Monoclinic Cd3In2SiO8 from first principles

Cd3In2SiO8 was derived from Cd3Ga2SiO8 (Cm; itself made from InGaZnO4 by substitution) by replacing Ga by In.

How was it computed?
LDA: plane-wave DFT (VASP), gave the structure
HSE06@PBE: hybrid DFT (GPAW), at the LDA geometry
SevenNet-0: machine-learned potential, relaxed for itself

Computing times, on virtual CPUs of a shared server
Method | k-points | One run
LDA (VASP) | 8×4×8 | not given
r2SCAN (VASP) | 8×4×8 | not given
HSE06@PBE (GPAW) | 4×3×4 | 23 min on 8 CPUs
SevenNet-0 | n/a | under 1 s on 1 CPU
One run is the wall time to compute the 14-atom cell from scratch, at fixed geometry with those k-points, plus any analysis of its bands, orbitals and charges, which differs between methods.

A machine-learned potential finds that this structure, once disturbed, distorts and gains at least 194 meV per atom.

Where are the atoms?
The crystal is monoclinic (Cm). Its primitive cell in POSCAR format:
Cd3In2SiO8
1.0
0 3.1678 0
-0.7976 0 6.2924
8.9267 -1.5839 -0.2301
O Si In Cd
8 1 2 3
Direct
0.4447 0.0364 0.8893
0.0444 0.2644 0.0888
0.1954 0.0893 0.3908
0.2941 0.4454 0.5883
0.9724 0.7093 0.9447
0.5633 0.9413 0.1267
0.6439 0.5639 0.2879
0.7925 0.9072 0.585
0.0054 0.9921 0.0107
0.1709 0.3833 0.3417
0.6759 0.8902 0.3519
0.3338 0.136 0.6676
0.8512 0.6466 0.7025
0.512 0.4947 0.024

In has 5 O at 1.98 to 2.27 Å; Si has 6 O at 1.76 to 1.96 Å.

What is known of its stability?
At 0 K, SevenNet-0 finds it unstable, with imaginary vibration at the zone centre (down to 316i cm⁻¹).

What does the calculation predict?
Method | Band gap (eV) | Formation energy (eV/atom) | Volume per atom (Å³)
LDA | 0.15 | −1.684 | 12.67
HSE06@PBE | 1.56 | n/a | n/a
SevenNet-0 | n/a | −1.378 | 13.63